Relaxed structures: La9Fe2Sn3

In La9Fe2Sn3, every Fe atom was replaced by Ru, Rh or Ir. Each began in the structure of La9Fe2Sn3, and the atoms and the lattice relaxed within its symmetry.

La9Fe2Sn3 (P-3m1), relaxed in PBEsol (Quantum ESPRESSO):
{"group": "P-3m1", "cell": {"a": 7.228, "c": 8.878}, "sites": [["Fe", "2d", "1/3", "2/3", 0.1692], ["La", "3e", 0, 0.5, 0], ["La", "6i", 0.1644, 0.3288, 0.3349], ["Sn", "1a", 0, 0, 0], ["Sn", "2d", "1/3", "2/3", 0.6616]]}

La9Ru2Sn3 (P-3m1), unstable to distortion according to a learned potential, relaxed in PBEsol (Quantum ESPRESSO):
{"group": "P-3m1", "cell": {"a": 7.377, "c": 9.087}, "sites": [["La", "3e", 0, 0.5, 0], ["La", "6i", 0.1595, 0.319, 0.3421], ["Ru", "2d", "1/3", "2/3", 0.1926], ["Sn", "1a", 0, 0, 0], ["Sn", "2d", "1/3", "2/3", 0.6653]]}

La9Rh2Sn3 (P-3m1), unstable to distortion according to a learned potential, relaxed in PBEsol (Quantum ESPRESSO):
{"group": "P-3m1", "cell": {"a": 7.398, "c": 9.084}, "sites": [["La", "3e", 0, 0.5, 0], ["La", "6i", 0.1573, 0.3146, 0.3452], ["Rh", "2d", "1/3", "2/3", 0.1878], ["Sn", "1a", 0, 0, 0], ["Sn", "2d", "1/3", "2/3", 0.6657]]}

La9Ir2Sn3 (P-3m1), unstable to distortion according to a learned potential, relaxed in PBEsol (Quantum ESPRESSO):
{"group": "P-3m1", "cell": {"a": 7.457, "c": 9.147}, "sites": [["Ir", "2d", "1/3", "2/3", 0.1923], ["La", "3e", 0, 0.5, 0], ["La", "6i", 0.1569, 0.3138, 0.3448], ["Sn", "1a", 0, 0, 0], ["Sn", "2d", "1/3", "2/3", 0.6659]]}
